Computed properties of VSb3Se8 (R-3m)

The starting structure is a calculated one from the Alexandria database (agm006023122).

Method
r2SCAN+D3(BJ): meta-GGA DFT (our DFT code), gave the structure
HSE06+D3(BJ): hybrid DFT (our DFT code), at the r2SCAN+D3(BJ) geometry
rVV10: plane-wave DFT (our DFT code), relaxed for itself

Computing times, on virtual CPUs of a shared AMD EPYC server
Method | k-points | One run
r2SCAN+D3(BJ) (our DFT code) | 5×5×5 | 62 s on 2 CPUs
r2SCAN+D3(BJ) (VASP) | 5×5×5 | not given
rVV10 (our DFT code) | 5×5×5 | 45 s on 2 CPUs
v2-sregTM (VASP) | 5×5×5 | not given
r2SCAN (our DFT code) | 5×5×5 | 94 s on 2 CPUs
HSE06+D3(BJ) (our DFT code) | 5×5×5 | 58 s on 16 CPUs
PBEsol+DMFT (w2dynamics) | 6×6×6 | not given
One run is the wall time to compute the 12-atom cell from scratch, at fixed geometry with those k-points, plus any analysis of its bands, orbitals and charges, which differs between methods. DMFT's k-points and times are for primitive cells, which can have fewer atoms, and one run covers its bands and all the iterations of its loop.

r2SCAN+D3(BJ) tends to overstate a metal's moments. HSE06+D3(BJ) tends to make a metal's bands too wide and its moments too large, so a GGA is often nearer to measurement. Bulk VSb3Se8 was computed with parallel spins. At its relaxed geometry under rVV10, the lower of two antiparallel starts ends within 15 meV per magnetic atom, so the true order is left open. That test may not hold for r2SCAN+D3(BJ), which finds much larger moments.

Structure
The crystal is trigonal (R-3m). Its primitive cell in extended XYZ format, in Å:
12
Lattice="3.7933 2.1901 6.1609 -3.7933 2.1901 6.1609 0 -4.3802 6.1609" pbc="T T T"
V 0 0 0
Se 0 0 4.49
Se 0 0 13.993
Se -2.011 1.161 7.665
Se 2.011 -1.161 10.818
Se 0 -2.322 7.665
Se 0 2.322 10.818
Se 2.011 1.161 7.665
Se -2.011 -1.161 10.818
Sb 0 2.19 6.161
Sb -1.897 -1.095 6.161
Sb 1.897 -1.095 6.161

Properties
Property | r2SCAN+D3(BJ) | HSE06+D3(BJ) | rVV10
Formation energy (eV/atom) | −0.383 | n/a | −0.258
Spin moment per atom (μB) | 0.16 | 0.17 | 0.10
Volume per atom (Å³) | 25.59 | n/a | 26.63
Bulk modulus (GPa) | n/a | n/a | 35

It has no band gap in r2SCAN+D3(BJ), and the states at the Fermi level are mainly V d and Se p. It has none in HSE06+D3(BJ) either. Dynamical mean-field theory (PBEsol+DMFT in w2dynamics; U = 4.9 eV and J = 0.64 eV on V d; a static U of 2 eV on Sb p and 3 eV on Se p) describes the paramagnet at 600 K. Such results depend on U and J, and some true Mott insulators stay metals. The paramagnet is a bad metal, in which d electrons of V scatter too strongly to form quasiparticles, so it has no mass enhancement. It has unscreened d moments of up to 1.7 μB.

Stability
At 0 K, rVV10 finds no imaginary vibration at the zone centre.